Trigonal Ga4TeSeS2 from first principles

This crystal was built from In4TeSeS2 (R3m; itself made from InSe by substitution) by replacing In by Ga.

How was it computed?
PBE+D3(BJ): plane-wave DFT (Quantum ESPRESSO), gave the structure
SevenNet-0+D3(BJ): machine-learned potential, relaxed for itself
r2SCAN: meta-GGA DFT (VASP), at the PBE+D3(BJ) geometry

Computing times, on virtual CPUs of a shared server
Method | k-points | One run
PBE+D3(BJ) (Quantum ESPRESSO) | 8×8×8 | 4.2 min on 8 CPUs
r2SCAN (VASP) | 8×8×8 | not given
SevenNet-0+D3(BJ) | n/a | under 1 s on 1 CPU
One run is the wall time to compute the 8-atom cell from scratch, at fixed geometry with those k-points, plus any analysis of its bands, orbitals and charges, which differs between methods.

Spin-orbit coupling is left out of the properties listed below, though the crystal holds Te. The formation energy's elemental references include the S8 molecule.

Where are the atoms?
The crystal is trigonal (R3m). Its primitive cell in JSON:
{"lattice_angstrom": [[3.2617, 0.0, 1.8831], [-3.2617, 0.0, 1.8831], [2.1744, -15.662, 0.0]], "species": ["S", "S", "Se", "Ga", "Ga", "Ga", "Ga", "Te"], "fractional": [[0.4124, 0.5876, 0.7628], [0.9084, 0.0916, 0.2747], [0.8098, 0.1902, 0.5705], [0.0576, 0.9424, 0.8273], [0.0057, 0.9943, 0.9828], [0.5535, 0.4465, 0.3394], [0.5014, 0.4986, 0.4956], [0.3088, 0.6912, 0.0737]]}

What does the calculation predict?
Property | Method and value
Band gap (eV) | PBE+D3(BJ) gives 0.35, r2SCAN gives 0.74
Formation energy (eV/atom) | PBE+D3(BJ) gives −0.534, SevenNet-0+D3(BJ) gives −0.544
Volume per atom (Å³) | PBE+D3(BJ) gives 24.05, SevenNet-0+D3(BJ) gives 24.03
Bulk modulus (GPa) | SevenNet-0+D3(BJ) gives 21

In PBE+D3(BJ) the gap is direct; the valence edge is mainly Te p.

What is known of its stability?
At 0 K, SevenNet-0+D3(BJ) finds no imaginary vibration in a supercell of 32 atoms.